Monoclinic C2CdN2Se2 from first principles

C2CdN2Se2 was built from C2HgN2Se2 (P21/c) by replacing Hg by Cd.

Method
We optimised the atoms and lattice with plane-wave r2SCAN+D3(BJ) in our DFT code, keeping the symmetry. We then ran the hybrid HSE06+D3(BJ) (our DFT code) on the result. For comparison we relaxed it with rVV10 (our DFT code).

Computing times, on virtual CPUs of a shared AMD EPYC server
Method | k-points | One run
r2SCAN+D3(BJ) (our DFT code) | 5×8×3 | 94 s on 1 CPU
r2SCAN+D3(BJ) (VASP) | 5×8×3 | not given
rVV10 (our DFT code) | 5×8×3 | 90 s on 1 CPU
r2SCAN+D3(BJ)-ATM (our DFT code) | 5×8×3 | 65 s on 2 CPUs
TASK (VASP) | 5×8×3 | not given
HSE06+D3(BJ) (our DFT code) | 5×8×3 | 74 s on 6 CPUs
RS-DDH+SOC (our DFT code) | 3×4×2 | 3.2 min on 6 CPUs
One run is the wall time to compute the 14-atom cell from scratch, at fixed geometry with those k-points, plus any analysis of its bands, orbitals and charges, which differs between methods. One run of RS-DDH+SOC (our DFT code) leaves out the run for its permittivity.

A machine-learned potential finds that this structure, once disturbed, distorts and gains at least 31 meV per atom. The formation energy's elemental references include diamond-cubic C.

Structure
The crystal is monoclinic (P21/c). Its primitive cell in POSCAR format:
C2CdN2Se2
1.0
5.747 0 0.2064
0 3.9204 0
-0.1608 0 12.4675
C N Se Cd
4 4 4 2
Direct
0.4702 0.7295 0.1127
0.5298 0.2705 0.8873
0.4702 0.7705 0.6127
0.5298 0.2295 0.3873
0.3459 0.337 0.4086
0.6541 0.663 0.5914
0.3459 0.163 0.9086
0.6541 0.837 0.0914
0.8203 0.0949 0.3504
0.8203 0.4051 0.8504
0.1797 0.9051 0.6496
0.1797 0.5949 0.1496
0 0 0
0 0.5 0.5

Properties
Method | Band gap (eV) | Formation energy (eV/atom) | Volume per atom (Å³) | Harmonic-mean electron mass (m_e)
r2SCAN+D3(BJ) | 3.04 | 0.196 | 20.07 | 0.979
HSE06+D3(BJ) | 3.65 | n/a | n/a | 0.881
rVV10 | 2.25 | 0.212 | 20.51 | 0.781

In r2SCAN+D3(BJ) the gap is nearly direct; the valence edge is mainly Se p. TASK in the program VASP disagrees on the harmonic-mean electron mass, giving 1.243 m_e. TASK in the program GPAW has no result, as it didn't converge within the allowed steps.

Stability
At 0 K, rVV10 finds almost no stiffness against one strain. In r2SCAN+D3(BJ) it is unstable against its elements.